Computed properties of W3MoSe5Te3 (Pm)

The starting structure is that of WSe2 (P6_3/mmc), with 3/8 of the Se replaced by Te and 1/4 of the W replaced by Mo in one ordered arrangement.

GPAW relaxed the cell in PBE+D3(BJ), with GPAW's PBE PAW data sets, plane waves to 500 eV, Gaussian smearing of 0.02 eV, D3(BJ) dispersion. That geometry also served for the hybrid B3LYP (VASP).

Computing times, on virtual CPUs of a shared server
Method | k-points | One run
PBE+D3(BJ) (GPAW) | 5×8×2 | 1.9 min on 4 CPUs
GLLB-SC (GPAW) | 5×8×2 | 2.4 min on 4 CPUs
B3LYP (VASP) | 3×4×1 | not given
One run is the wall time to compute the 12-atom cell from scratch, at fixed geometry with those k-points, plus any analysis of its bands, orbitals and charges, which differs between methods.

The B3LYP k-mesh misses a band edge, which was reached by a step of 0.34 eV along the PBE+D3(BJ) bands. Spin-orbit coupling is left out of the properties listed below, though the crystal holds Te and W. A review of the runs doubts the band gap from B3LYP (VASP), as the step to a band edge, which was taken from another method's bands, may not hold here.

data_W3MoSe5Te3
_symmetry_space_group_name_H-M 'Pm'
_symmetry_Int_Tables_number 6
_cell_length_a 5.808
_cell_length_b 3.356
_cell_length_c 13.147
_cell_angle_alpha 90
_cell_angle_beta 90.01
_cell_angle_gamma 90
loop_
_atom_site_label
_atom_site_fract_x
_atom_site_fract_y
_atom_site_fract_z
Se1 0.6672 0 0.3745
Se2 0.6651 0 0.1236
Se3 0.3331 0 0.8804
Se4 0.166 0.5 0.3748
Se5 0.1678 0.5 0.1231
Mo1 0.3318 0 0.2494
Te1 0.8342 0.5 0.8959
Te2 0.8344 0.5 0.6125
Te3 0.3323 0 0.6087
W1 0.6614 0 0.7541
W2 0.8346 0.5 0.2487
W3 0.1721 0.5 0.7543

At 0 K, the machine-learned potential MACE-MPA-0+D3(BJ) finds no imaginary vibration in a supercell of 24 atoms.

Method | Band gap (eV) | Formation energy (eV/atom) | Volume per atom (Å³)
PBE+D3(BJ) | 0.73 | −0.392 | 21.35
B3LYP | 1.55 | n/a | n/a

In PBE+D3(BJ) the gap is nearly direct; the valence edge is mainly W d and Mo d; the conduction edge is mainly Mo d and W d.